Relaxed structures: VPt4S3Se7

Sheets with different numbers of layers were taken from layered VPt4S3Se7, stacked as in the bulk. Each sheet stands free in vacuum, and its atoms and in-plane lattice relaxed.

A sheet of VPt4S3Se7 (Cm), 1 layer, spin-polarized, relaxed in r2SCAN+D3(BJ):
15
Lattice="15.4226 -0.0298 0 -0.4124 3.5728 0 0 0 15.966" pbc="T T F"
Se 8.104 0.936 6.384
Se 10.859 3.064 6.638
Se 2.127 0.246 6.7
S 14.202 1.64 6.717
S 5.007 2.388 6.914
Pt 12.146 1.402 7.951
V 8.601 2.803 7.966
Pt 14.968 3.538 7.965
Pt 6.248 0.721 8.122
Pt 2.939 2.149 8.099
S 12.951 3.305 9.187
Se 10.06 1.161 9.258
Se 0.791 1.901 9.34
Se 4.16 0.48 9.501
Se 6.917 2.609 9.662

A sheet of VPt4S3Se7 (Cm), 1 layer, spin-polarized, relaxed in rVV10:
15
Lattice="15.7318 -0.0236 0 -0.4192 3.6309 0 0 0 15.966" pbc="T T F"
Se 8.282 0.956 6.359
Se 11.07 3.118 6.614
Se 2.161 0.249 6.675
S 14.485 1.672 6.697
S 5.098 2.428 6.889
Pt 12.389 1.43 7.954
V 8.777 2.853 7.958
Pt 15.266 3.602 7.968
Pt 6.371 0.736 8.12
Pt 2.997 2.186 8.101
S 13.212 3.365 9.211
Se 10.256 1.184 9.274
Se 0.809 1.933 9.371
Se 4.248 0.49 9.533
Se 7.08 2.657 9.679

A sheet of VPt4S3Se7 (Cm), 2 layers, spin-polarized, relaxed in r2SCAN+D3(BJ):
30
Lattice="15.5481 -0.0178 0 -0.413 3.5777 0 0 0 21.2712" pbc="T T F"
Se 8.079 0.933 6.209
Se 11.025 3.085 6.464
S 14.343 1.656 6.635
Se 2.105 0.243 6.663
S 4.95 2.384 6.81
V 8.783 2.827 7.678
Pt 12.263 1.416 7.825
Pt 15.077 3.553 7.915
Pt 6.23 0.719 7.983
Pt 2.931 2.151 8.058
Se 10.162 1.173 9.104
S 13.016 3.315 9.071
Se 0.769 1.901 9.282
Se 4.19 0.484 9.419
Se 7.035 2.625 9.393
Se 14.287 1.649 11.812
Se 1.95 0.225 12.09
Se 8.255 0.953 12.153
S 4.892 2.377 12.192
S 11.158 3.101 12.327
Pt 6.084 0.702 13.415
Pt 2.828 2.139 13.391
V 14.8 3.521 13.38
Pt 12.409 1.433 13.535
Pt 9.09 2.862 13.52
S 4.048 0.467 14.635
Se 0.716 1.895 14.678
Se 6.939 2.614 14.777
Se 10.321 1.191 14.915
Se 13.098 3.325 15.057

A sheet of VPt4S3Se7 (Cm), 2 layers, spin-polarized, relaxed in rVV10:
30
Lattice="15.8106 -0.024 0 -0.4213 3.6498 0 0 0 21.2712" pbc="T T F"
Se 8.321 0.961 6.227
Se 11.125 3.133 6.485
Se 2.164 0.25 6.607
S 14.558 1.681 6.593
S 5.1 2.438 6.806
Pt 12.443 1.436 7.827
V 8.826 2.868 7.803
Pt 15.328 3.619 7.878
Pt 6.406 0.74 8.005
Pt 3.009 2.197 8.036
Se 10.309 1.19 9.145
S 13.239 3.378 9.073
Se 0.794 1.941 9.263
Se 4.272 0.493 9.443
Se 7.142 2.674 9.53
Se 14.548 1.679 11.763
Se 1.993 0.23 12.051
Se 8.382 0.968 12.12
S 4.964 2.422 12.177
S 11.328 3.157 12.264
Pt 6.177 0.713 13.419
Pt 2.87 2.181 13.395
V 15.057 3.587 13.352
Pt 12.609 1.456 13.498
Pt 9.24 2.916 13.504
S 4.105 0.474 14.666
Se 0.71 1.931 14.693
Se 7.051 2.663 14.805
Se 10.497 1.212 14.922
Se 13.329 3.388 15.037
